Crystal record: Co3NiAg2Sb8 (Cm)

This crystal was derived from Co2AgSn4 (R-3m) by replacing Sn by Sb, then replacing 25% of the Co by Ni in an ordered pattern.

PBEsol: plane-wave DFT (our DFT code), gave the structure
HSE06: hybrid DFT (our DFT code), relaxed for itself
MACE-MPA-0: machine-learned potential, relaxed for itself

Computing times, on virtual CPUs of a shared AMD EPYC server
Method | k-points | One run
PBEsol (our DFT code) | 8×5×8 | 2.7 min on 2 CPUs
r2SCAN (VASP) | 8×5×8 | not given
HSE06 (our DFT code) | 8×5×8 | 2.7 min on 16 CPUs
MACE-MPA-0 | n/a | under 1 s on 1 CPU
One run is the wall time to compute the 14-atom cell from scratch, at fixed geometry with those k-points, plus any analysis of its bands, orbitals and charges, which differs between methods.

The properties listed below are for a state with no moment on Co or Ni. HSE06 tends to make a metal's bands too wide and its moments too large, so a GGA is often nearer to measurement. The density of states is a broadened average over interpolated bands, and can be 20% or more from the value at the Fermi level itself.

data_Co3NiAg2Sb8
_symmetry_space_group_name_H-M 'Cm'
_symmetry_Int_Tables_number 8
_cell_length_a 18.067
_cell_length_b 4.232
_cell_length_c 7.317
_cell_angle_alpha 90
_cell_angle_beta 97.75
_cell_angle_gamma 90
loop_
_atom_site_label
_atom_site_fract_x
_atom_site_fract_y
_atom_site_fract_z
Ni1 0.151 0 0.0513
Co1 0.6543 0 0.5499
Co2 0.3462 0 0.4492
Co3 0.8456 0 0.9485
Ag1 0.9998 0 0.9983
Ag2 0.4996 0 0.5017
Sb1 0.3044 0 0.1021
Sb2 0.8032 0 0.6004
Sb3 0.1985 0 0.4008
Sb4 0.6982 0 0.8979
Sb5 0.0856 0 0.6909
Sb6 0.584 0 0.1987
Sb7 0.4143 0 0.8048
Sb8 0.9153 0 0.3055

At 0 K, MACE-MPA-0 finds no imaginary vibration in a supercell of 28 atoms. Its PBEsol energy of mixing from Co2AgSb4 and Ni2AgSb4 in the R-3m structure is +9 meV/atom.

Property | PBEsol | HSE06 | MACE-MPA-0
Formation energy (eV/atom) | −0.053 | 0.067 | −0.045
Volume per atom (Å³) | 19.80 | 20.11 | 20.86
Bulk modulus (GPa) | n/a | n/a | 80
Density of states within 0.4 eV of E_F (states/eV per atom) | 0.54 | 0.38 | n/a

It has no band gap in PBEsol. It has none in HSE06 either.